Relaxed structures: NbWS2Te2

In NbWS2Te2, every Nb atom was replaced by V, Hf or Ta. Each began in the structure of NbWS2Te2, and the atoms and the lattice relaxed within its symmetry.

NbWS2Te2 (P3m1), relaxed in r2SCAN+rVV10 (our DFT code):
{"group": "P3m1", "cell": {"a": 3.43, "c": 13.305}, "sites": [["Nb", "1b", "1/3", "2/3", 0.2215], ["S", "1b", "1/3", "2/3", 0.8843], ["S", "1c", "2/3", "1/3", 0.113], ["Te", "1b", "1/3", "2/3", 0.6358], ["Te", "1c", "2/3", "1/3", 0.3693], ["W", "1c", "2/3", "1/3", 0.7762]]}

NbWS2Te2 (P3m1), relaxed in BEEF-vdW (VASP):
{"group": "P3m1", "cell": {"a": 3.453, "c": 13.866}, "sites": [["Nb", "1b", "1/3", "2/3", 0.2249], ["S", "1b", "1/3", "2/3", 0.8773], ["S", "1c", "2/3", "1/3", 0.1204], ["Te", "1b", "1/3", "2/3", 0.6364], ["Te", "1c", "2/3", "1/3", 0.3682], ["W", "1c", "2/3", "1/3", 0.7727]]}

NbWS2Te2 (P3m1), relaxed in rev-vdW-DF2 (CP2K):
{"group": "P3m1", "cell": {"a": 3.455, "c": 13.351}, "sites": [["Nb", "1b", "1/3", "2/3", 0.2191], ["S", "1b", "1/3", "2/3", 0.887], ["S", "1c", "2/3", "1/3", 0.11], ["Te", "1b", "1/3", "2/3", 0.6366], ["Te", "1c", "2/3", "1/3", 0.3685], ["W", "1c", "2/3", "1/3", 0.7789]]}

VWS2Te2 (P3m1), spin-polarized, relaxed in BEEF-vdW (VASP):
{"group": "P3m1", "cell": {"a": 3.392, "c": 13.753}, "sites": [["S", "1b", "1/3", "2/3", 0.8817], ["S", "1c", "2/3", "1/3", 0.1262], ["Te", "1b", "1/3", "2/3", 0.6354], ["Te", "1c", "2/3", "1/3", 0.36], ["V", "1b", "1/3", "2/3", 0.2223], ["W", "1c", "2/3", "1/3", 0.7745]]}

HfWS2Te2 (P3m1), relaxed in r2SCAN+rVV10 (our DFT code):
{"group": "P3m1", "cell": {"a": 3.508, "c": 13.327}, "sites": [["Hf", "1b", "1/3", "2/3", 0.2192], ["S", "1b", "1/3", "2/3", 0.8828], ["S", "1c", "2/3", "1/3", 0.1101], ["Te", "1b", "1/3", "2/3", 0.6386], ["Te", "1c", "2/3", "1/3", 0.3726], ["W", "1c", "2/3", "1/3", 0.7767]]}

HfWS2Te2 (P3m1), relaxed in BEEF-vdW (VASP):
{"group": "P3m1", "cell": {"a": 3.526, "c": 13.969}, "sites": [["Hf", "1b", "1/3", "2/3", 0.223], ["S", "1b", "1/3", "2/3", 0.8748], ["S", "1c", "2/3", "1/3", 0.1182], ["Te", "1b", "1/3", "2/3", 0.6392], ["Te", "1c", "2/3", "1/3", 0.3721], ["W", "1c", "2/3", "1/3", 0.7726]]}

TaWS2Te2 (P3m1), relaxed in r2SCAN+rVV10 (our DFT code):
{"group": "P3m1", "cell": {"a": 3.425, "c": 13.316}, "sites": [["S", "1b", "1/3", "2/3", 0.8841], ["S", "1c", "2/3", "1/3", 0.1137], ["Ta", "1b", "1/3", "2/3", 0.2222], ["Te", "1b", "1/3", "2/3", 0.6354], ["Te", "1c", "2/3", "1/3", 0.3689], ["W", "1c", "2/3", "1/3", 0.7758]]}

TaWS2Te2 (P3m1), relaxed in rVV10 (our DFT code):
{"group": "P3m1", "cell": {"a": 3.475, "c": 13.338}, "sites": [["S", "1b", "1/3", "2/3", 0.8862], ["S", "1c", "2/3", "1/3", 0.1117], ["Ta", "1b", "1/3", "2/3", 0.2211], ["Te", "1b", "1/3", "2/3", 0.634], ["Te", "1c", "2/3", "1/3", 0.3702], ["W", "1c", "2/3", "1/3", 0.7768]]}

TaWS2Te2 (P3m1), relaxed in BEEF-vdW (VASP):
{"group": "P3m1", "cell": {"a": 3.452, "c": 13.874}, "sites": [["S", "1b", "1/3", "2/3", 0.8771], ["S", "1c", "2/3", "1/3", 0.1207], ["Ta", "1b", "1/3", "2/3", 0.2256], ["Te", "1b", "1/3", "2/3", 0.6362], ["Te", "1c", "2/3", "1/3", 0.368], ["W", "1c", "2/3", "1/3", 0.7724]]}

TaWS2Te2 (P3m1), relaxed in rev-vdW-DF2 (CP2K):
{"group": "P3m1", "cell": {"a": 3.449, "c": 13.356}, "sites": [["S", "1b", "1/3", "2/3", 0.8871], ["S", "1c", "2/3", "1/3", 0.1111], ["Ta", "1b", "1/3", "2/3", 0.2193], ["Te", "1b", "1/3", "2/3", 0.6363], ["Te", "1c", "2/3", "1/3", 0.3675], ["W", "1c", "2/3", "1/3", 0.7787]]}

VWS2Te2 (P3m1), held on the lattice of NbWS2Te2, spin-polarized, relaxed in r2SCAN+rVV10 (our DFT code):
{"group": "P3m1", "cell": {"a": 3.43, "c": 13.306}, "sites": [["S", "1b", "1/3", "2/3", 0.8863], ["S", "1c", "2/3", "1/3", 0.1207], ["Te", "1b", "1/3", "2/3", 0.6375], ["Te", "1c", "2/3", "1/3", 0.3587], ["V", "1b", "1/3", "2/3", 0.2188], ["W", "1c", "2/3", "1/3", 0.778]]}

VWS2Te2 (P3m1), held on the lattice of NbWS2Te2, spin-polarized, relaxed in rVV10 (our DFT code):
{"group": "P3m1", "cell": {"a": 3.479, "c": 13.328}, "sites": [["S", "1b", "1/3", "2/3", 0.8884], ["S", "1c", "2/3", "1/3", 0.1199], ["Te", "1b", "1/3", "2/3", 0.6358], ["Te", "1c", "2/3", "1/3", 0.3597], ["V", "1b", "1/3", "2/3", 0.2175], ["W", "1c", "2/3", "1/3", 0.7788]]}

VWS2Te2 (P3m1), held on the lattice of NbWS2Te2, spin-polarized, relaxed in BEEF-vdW (VASP):
{"group": "P3m1", "cell": {"a": 3.453, "c": 13.873}, "sites": [["S", "1b", "1/3", "2/3", 0.8787], ["S", "1c", "2/3", "1/3", 0.1287], ["Te", "1b", "1/3", "2/3", 0.6377], ["Te", "1c", "2/3", "1/3", 0.3583], ["V", "1b", "1/3", "2/3", 0.2227], ["W", "1c", "2/3", "1/3", 0.7739]]}
